Relaxed structures: WSiC2

One point defect at a time was put into WSiC2: W vacancy; Cu interstitial. The perfect cell has 32 atoms. Its lattice was held, and the atoms relaxed.

A neutral W vacancy in WSiC2 (P63mc), 32-atom cell, relaxed in PBEsol (VASP):
{"group": "P3m1", "cell": {"a": 6.166, "c": 11.223}, "sites": [["C", "1a", 0, 0, 0.4458], ["C", "1a", 0, 0, 0.9949], ["C", "1b", "1/3", "2/3", 0.7659], ["C", "1c", "2/3", "1/3", 0.2768], ["C", "3d", 0.0005, 0.5002, 0.4976], ["C", "3d", 0.1792, 0.3585, 0.2636], ["C", "3d", 0.3434, 0.1717, 0.7653], ["C", "3d", 0.5004, 0.0008, 0.9905], ["Si", "1b", "1/3", "2/3", 0.9409], ["Si", "1c", "2/3", "1/3", 0.4477], ["Si", "3d", 0.1704, 0.3409, 0.4367], ["Si", "3d", 0.3312, 0.1656, 0.938], ["W", "1a", 0, 0, 0.1873], ["W", "3d", 0.5037, 0.0073, 0.686], ["W", "3d", 0.5075, 0.015, 0.1789]]}

A neutral Cu interstitial in WSiC2 (P63mc), 32-atom cell, relaxed in PBEsol (VASP):
33
Lattice="6.1658 0 0 -3.0829 5.3397 0 0 0 11.2231" pbc="T T T"
W -1.559 2.774 1.938
W -2.954 5.191 1.938
W 1.759 2.742 1.975
W 0.085 5.335 2.051
C 0.118 1.794 2.496
C 3.168 1.749 3.086
C -1.403 4.476 3.079
C 1.604 4.458 3.086
Cu 5.051 1.082 3.808
Si 3.019 1.703 5.019
Si -1.537 4.398 4.959
Si 1.49 4.351 5.019
C 1.563 2.628 5.599
C 4.547 2.636 5.566
C 3.062 5.209 5.566
C -0.028 5.269 5.61
Si 0.007 1.73 5.75
W 6.153 0.01 7.686
W 1.478 2.579 7.72
W 4.673 2.572 7.686
W -0.011 5.28 7.695
C 3.091 3.51 8.612
C 1.582 0.804 8.704
C 4.577 0.809 8.694
C -0.008 3.557 8.704
Si 3.152 3.546 10.505
Si 1.627 0.868 10.598
Si 4.672 0.863 10.593
Si 0.071 3.564 10.598
C -1.475 2.657 11.099
C 1.618 2.66 11.123
C -3.015 5.323 11.099
C 0.068 5.325 11.185
